Relaxed structures: Hf2Mo2C3

One point defect at a time was put into Hf2Mo2C3: Hf-on-Mo antisite (3-fold site); O interstitial; B interstitial. The perfect cell has 28 atoms. Its lattice was held, and the atoms relaxed.

A neutral Hf-on-Mo antisite (3-fold site) in Hf2Mo2C3 (R3m), 28-atom cell, relaxed in PBE (VASP):
{"group": "R3m", "cell": {"a": 6.434, "c": 29.93}, "sites": [["C", "3a", 0, 0, 0.0898], ["C", "3a", 0, 0, 0.5077], ["C", "3a", 0, 0, 0.9958], ["C", "9b", 0.0008, 0.5004, 0.0888], ["C", "9b", 0.0049, 0.5025, 0.5036], ["C", "9b", 0.1677, 0.3355, 0.3289], ["Hf", "3a", 0, 0, 0.2057], ["Hf", "3a", 0, 0, 0.3761], ["Hf", "3a", 0, 0, 0.6217], ["Hf", "9b", 0.0007, 0.5004, 0.3766], ["Hf", "9b", 0.0011, 0.5005, 0.623], ["Mo", "3a", 0, 0, 0.7955], ["Mo", "9b", 0.1683, 0.3367, 0.5351], ["Mo", "9b", 0.1705, 0.341, 0.1266]]}

A neutral O interstitial in Hf2Mo2C3 (R3m), 28-atom cell, relaxed in PBE (VASP):
29
Lattice="-3.2172 5.5723 0 -3.2172 -5.5723 0 0 3.7149 9.9768" pbc="T T T"
C -1.59 2.797 0.164
C -3.217 5.572 0.192
C -3.34 0.029 0.261
C -4.862 2.666 0.261
Hf -3.251 -3.708 1.425
Hf -4.836 -0.962 1.425
Hf -3.234 1.848 1.389
Hf -1.657 -0.957 1.519
Mo -1.543 0.968 3.943
Mo -3.15 3.752 3.943
Mo -3.16 -1.824 3.964
Mo -4.759 0.967 3.959
C -4.756 -0.88 4.812
C -6.357 1.894 4.812
C -3.148 1.897 4.801
C -4.75 4.687 4.788
Mo -3.096 0.052 6.139
Mo -1.536 2.828 6.093
Mo -4.721 2.865 6.139
Mo -3.161 5.605 6.112
C -3.138 -1.812 7.306
C -4.689 1.007 7.262
C -1.545 0.971 7.308
C -3.149 3.749 7.308
Hf -1.628 4.794 8.643
Hf -3.097 7.337 8.643
Hf -3.141 1.901 8.788
Hf -4.805 4.655 8.752
O -1.198 3.023 9.479

A neutral B interstitial in Hf2Mo2C3 (R3m), 28-atom cell, relaxed in PBE (VASP):
{"group": "R3m", "cell": {"a": 6.434, "c": 29.93}, "sites": [["B", "3a", 0, 0, 0.9116], ["C", "3a", 0, 0, 0.0907], ["C", "3a", 0, 0, 0.5103], ["C", "3a", 0, 0, 0.996], ["C", "9b", 0.0006, 0.5003, 0.0884], ["C", "9b", 0.169, 0.3381, 0.8358], ["C", "9b", 0.1696, 0.3393, 0.3292], ["Hf", "3a", 0, 0, 0.3745], ["Hf", "3a", 0, 0, 0.6219], ["Hf", "9b", 0.1682, 0.3364, 0.7102], ["Hf", "9b", 0.1697, 0.3395, 0.9562], ["Mo", "3a", 0, 0, 0.1987], ["Mo", "3a", 0, 0, 0.7949], ["Mo", "9b", 0.1758, 0.3515, 0.5367], ["Mo", "9b", 0.1802, 0.3605, 0.1278]]}
